Relaxed structures: BaAuSn

Films of BaAuSn with (11-20) faces were cut to different thicknesses. Each has the bulk's composition, and bare surfaces. The in-plane lattice was held at the bulk's, and all atoms relaxed.

BaAuSn (P-6m2), relaxed in PBEsol:
{"group": "P-6m2", "cell": {"a": 4.858, "c": 4.321}, "sites": [["Au", "1d", "1/3", "2/3", 0.5], ["Ba", "1a", 0, 0, 0], ["Sn", "1f", "2/3", "1/3", 0.5]]}

BaAuSn (P-6m2), relaxed in r2SCAN (doubtful: it relaxed to a cell whose proportions differ from the given one's by over 8%):
{"group": "P-6m2", "cell": {"a": 4.813, "c": 4.72}, "sites": [["Au", "1d", "1/3", "2/3", 0.5], ["Ba", "1a", 0, 0, 0], ["Sn", "1f", "2/3", "1/3", 0.5]]}

The (11-20) surface of BaAuSn (P-6m2), 4.9 Å film, relaxed in PBEsol:
6
Lattice="4.3207 0 0 0 8.4136 0 0 0 15.4377" pbc="T T F"
Sn 2.16 7.183 6.176
Ba 0 4.088 6.512
Au 2.16 1.35 7.063
Au 2.16 5.557 8.375
Ba 0 8.295 8.926
Sn 2.16 2.976 9.261

The (11-20) surface of BaAuSn (P-6m2), 4.9 Å film, relaxed in r2SCAN:
6
Lattice="4.7188 0 0 0 8.3368 0 0 0 15.4377" pbc="T T F"
Sn 2.359 7.129 6.135
Ba 0 4.035 6.56
Au 2.359 1.342 7.112
Au 2.359 5.51 8.326
Ba 0 8.203 8.878
Sn 2.359 2.961 9.302

The (11-20) surface of BaAuSn (P-6m2), 7.3 Å film, relaxed in PBEsol:
9
Lattice="4.3207 0 0 0 8.4136 0 0 0 17.8754" pbc="T T F"
Ba 0 4.133 6.446
Sn 2.16 6.968 6.358
Au 2.16 1.248 6.862
Ba 0 0.018 8.938
Sn 2.16 3.088 8.938
Au 2.16 5.851 8.938
Au 2.16 1.248 11.014
Ba 0 4.133 11.429
Sn 2.16 6.968 11.518

The (11-20) surface of BaAuSn (P-6m2), 7.3 Å film, relaxed in r2SCAN:
9
Lattice="4.7188 0 0 0 8.3368 0 0 0 17.8754" pbc="T T F"
Sn 2.359 6.898 6.383
Ba 0 4.078 6.512
Au 2.359 1.224 6.918
Ba 0 0.034 8.938
Sn 2.359 3.09 8.938
Au 2.359 5.824 8.938
Au 2.359 1.224 10.958
Ba 0 4.078 11.364
Sn 2.359 6.898 11.493

The (11-20) surface of BaAuSn (P-6m2), 9.8 Å film, relaxed in PBEsol:
12
Lattice="4.3207 0 0 0 8.4136 0 0 0 20.3132" pbc="T T F"
Sn 2.16 6.973 6.307
Ba 0 4.156 6.54
Au 2.16 1.219 6.864
Au 2.16 5.725 8.842
Ba 0 0.03 8.906
Sn 2.16 2.932 9.011
Sn 2.16 7.139 11.302
Ba 0 4.236 11.407
Au 2.16 1.518 11.471
Au 2.16 5.426 13.449
Ba 0 8.363 13.773
Sn 2.16 2.766 14.006

The (11-20) surface of BaAuSn (P-6m2), 9.8 Å film, relaxed in r2SCAN:
12
Lattice="4.7188 0 0 0 8.3368 0 0 0 20.3132" pbc="T T F"
Sn 2.359 6.875 6.342
Ba 0 4.093 6.589
Au 2.359 1.186 6.924
Ba 0 0.036 8.919
Au 2.359 5.722 8.874
Sn 2.359 2.93 9.022
Sn 2.359 7.098 11.291
Au 2.359 1.554 11.439
Ba 0 4.204 11.394
Au 2.359 5.355 13.389
Ba 0 8.261 13.724
Sn 2.359 2.707 13.972

The (11-20) surface of BaAuSn (P-6m2), 12.2 Å film, relaxed in PBEsol:
15
Lattice="4.3207 0 0 0 8.4136 0 0 0 22.7509" pbc="T T F"
Sn 2.16 6.957 6.298
Ba 0 4.134 6.523
Au 2.16 1.198 6.869
Au 2.16 5.737 8.839
Ba 0 0.007 8.943
Sn 2.16 2.93 9.003
Au 2.16 1.429 11.375
Ba 0 4.297 11.375
Sn 2.16 7.036 11.375
Sn 2.16 2.93 13.748
Ba 0 0.007 13.808
Au 2.16 5.737 13.912
Au 2.16 1.198 15.882
Ba 0 4.134 16.228
Sn 2.16 6.957 16.452

The (11-20) surface of BaAuSn (P-6m2), 12.2 Å film, relaxed in r2SCAN:
15
Lattice="4.7188 0 0 0 8.3368 0 0 0 22.7509" pbc="T T F"
Sn 2.359 6.895 6.38
Ba 0 4.096 6.634
Au 2.359 1.196 6.957
Au 2.359 5.688 8.849
Ba 0 0.021 8.982
Sn 2.359 2.929 9.063
Au 2.359 1.378 11.375
Ba 0 4.214 11.375
Sn 2.359 6.947 11.375
Sn 2.359 2.929 13.688
Ba 0 0.021 13.769
Au 2.359 5.688 13.902
Au 2.359 1.196 15.794
Ba 0 4.096 16.116
Sn 2.359 6.895 16.371
